Computed properties of HfZrTiS4Se2 (Cm)

HfZrTiS4Se2 was derived from Hf2VS4Se2 (Cm; itself made from HfS2 by substitution) by replacing V by Ti, then replacing 50% of the Hf by Zr in an ordered pattern.

How was it computed?
HSE06+D3: hybrid DFT (VASP), gave the structure
r2SCAN+D3(BJ): meta-GGA DFT (VASP), relaxed for itself
rev-vdW-DF2: plane-wave DFT (VASP), relaxed for itself
EV93: DFT with a GGA for band gaps (VASP), at the HSE06+D3 geometry

Computing times, on virtual CPUs of a shared Intel Xeon server
Method | k-points | One run
HSE06+D3 (VASP) | 4×3×4 | 15 min on 16 CPUs
rev-vdW-DF2 (VASP) | 7×5×7 | 4.6 min on 4 CPUs
r2SCAN+D3(BJ) (VASP) | 7×5×7 | 3.4 min on 6 CPUs
EV93 (VASP) | 7×5×7 | 7.2 min on 1 CPU
One run is the wall time to compute the 9-atom cell from scratch, at fixed geometry with those k-points, plus any analysis of its bands, orbitals and charges, which differs between methods. Semilocal runs correct the energies, forces and stresses of HSE06+D3 (VASP) for a coarse k-mesh, and a single run's time leaves them out.

The formation energy's elemental references include the S8 molecule. HSE06+D3 (VASP): In tests on layered crystals, this functional mostly had a layer's own lattice within 1%, but put the layers 2 to 3% too far apart. EV93 is Engel and Vosko's GGA, whose exchange was fitted to atoms' potentials and not to energies. EV93 typically makes a semiconductor's gap 0.6 eV too narrow. The HSE06+D3 k-mesh is coarse, which can put its gap about 0.05 eV off.

Where are the atoms?
The crystal is monoclinic, Cm (No. 8), with a = 18.685 Å, b = 3.601 Å, c = 6.087 Å, β = 90.3°. Its sites are S 2a (0.4428, 0, 0.242), 2a (0.7740, 0, 0.236), 2a (0.2173, 0, 0.779), 2a (0.1174, 0, 0.231); Ti 2a (0.6680, 0, 0.005); Se 2a (0.8874, 0, 0.741), 2a (0.5613, 0, 0.746); Zr 2a (0.0021, 0, 0.014); Hf 2a (0.3296, 0, 0.005). Hf has 4 S at 2.50 to 2.55 and 2 Se at 2.65 Å; Zr has 3 S at 2.52 to 2.53 and 3 Se at 2.67 to 2.71 Å; Ti has 5 S at 2.43 to 2.46 and 1 Se at 2.53 Å.

What does the calculation predict?
Method | Band gap (eV) | Formation energy (eV/atom) | Volume per atom (Å³) | Harmonic-mean hole mass (m_e)
HSE06+D3 | 0.98 | n/a | 22.75 | n/a
r2SCAN+D3(BJ) | 0.51 | −1.661 | 22.32 | 0.30
rev-vdW-DF2 | 0.14 | −1.502 | 22.06 | n/a
EV93 | 0.45 | n/a | n/a | 0.31

In HSE06+D3 the gap is indirect; the valence edge is mainly Se p and S p.